Relaxed structures: BaCuTeF

Films of BaCuTeF with (100) faces were cut to different thicknesses. Each has the bulk's composition, and bare surfaces. Indices refer to the conventional cell of the ordered crystal (P4/nmm). The in-plane lattice was held at the bulk's, and all atoms relaxed.

BaCuTeF (P4/nmm), relaxed in LDA (GPAW):
{"group": "P4/nmm", "origin": 2, "cell": {"a": 4.322, "c": 9.138}, "sites": [["Ba", "2c", 0.25, 0.25, 0.6592], ["Cu", "2a", 0.25, 0.75, 0], ["F", "2b", 0.25, 0.75, 0.5], ["Te", "2c", 0.25, 0.25, 0.1605]]}

The (100) surface of BaCuTeF (P4/nmm), 4.3 Å film, relaxed in LDA (GPAW):
8
Lattice="4.3217 0 0 0 9.1381 0 0 0 15.1602" pbc="T T F"
Te 0 0.829 5.805
F 2.161 5.118 6.758
Cu 2.161 0 6.933
Ba 0 6.292 7.238
Ba 2.161 2.846 7.922
Cu 0 0 8.227
F 0 4.02 8.403
Te 2.161 8.309 9.355

The (100) surface of BaCuTeF (P4/nmm), 6.5 Å film, relaxed in LDA (GPAW):
12
Lattice="4.3217 0 0 0 9.1381 0 0 0 17.3204" pbc="T T F"
Te 0 1.206 6.327
F 2.161 4.738 6.489
Ba 0 5.96 6.513
Cu 2.161 0.238 7.218
Cu 0 0.192 8.66
Ba 2.161 3.123 8.66
F 0 4.551 8.66
Te 2.161 7.328 8.66
Cu 2.161 0.238 10.103
F 2.161 4.738 10.831
Ba 0 5.96 10.807
Te 0 1.206 10.993

The (100) surface of BaCuTeF (P4/nmm), 8.6 Å film, relaxed in LDA (GPAW):
16
Lattice="4.3217 0 0 0 9.1381 0 0 0 19.4805" pbc="T T F"
F 2.161 5.178 6.281
Te 0 0.918 6.474
Ba 0 6.474 6.546
Cu 2.161 0.138 7.535
Ba 2.161 3.38 8.219
F 0 4.726 8.43
Cu 0 8.949 8.933
Te 2.161 7.277 9.039
Te 0 1.861 10.441
Cu 2.161 0.189 10.548
F 2.161 4.412 11.051
Ba 0 5.758 11.262
Cu 0 9 11.946
Ba 2.161 2.664 12.934
Te 2.161 8.22 13.007
F 0 3.96 13.199
